Relaxed structures: PdTiMoSe6

Sheets with different numbers of layers were taken from layered PdTiMoSe6, stacked as in the bulk. Each sheet stands free in vacuum, and its atoms and in-plane lattice relaxed.

A sheet of PdTiMoSe6 (Cm), 1 layer, relaxed in PBE+D3(BJ) (VASP):
9
Lattice="9.3946 -0.011 0 -0.5564 3.1961 0 0 0 16.8373" pbc="T T F"
Se 1.483 0.258 6.473
Se 6.893 2.847 6.982
Se 4.401 0.766 7.082
Mo 2.373 2.06 8.05
Pd 0.028 0.005 8.433
Ti 6.438 1.121 8.817
Se 4.38 2.409 9.762
Se 1.965 0.342 9.896
Se 7.391 2.933 10.398

A sheet of PdTiMoSe6 (Cm), 2 layers, relaxed in PBE+D3(BJ) (VASP):
18
Lattice="9.4355 -0.0045 0 -0.5566 3.1974 0 0 0 22.783" pbc="T T F"
Se 1.486 0.259 6.452
Se 6.936 2.855 6.949
Se 4.411 0.768 7.055
Mo 2.381 2.062 8.023
Pd 0.026 0.005 8.407
Ti 6.444 1.122 8.774
Se 4.387 2.411 9.733
Se 1.973 0.343 9.866
Se 7.384 2.933 10.326
Se 0.13 1.67 12.467
Se 6.092 1.06 12.97
Se 3.02 2.173 13.06
Mo 1.561 0.272 14.045
Pd 8.079 1.407 14.4
Ti 5.077 2.531 14.795
Se 3.583 0.624 15.732
Se 0.577 1.748 15.88
Se 6.604 1.15 16.363
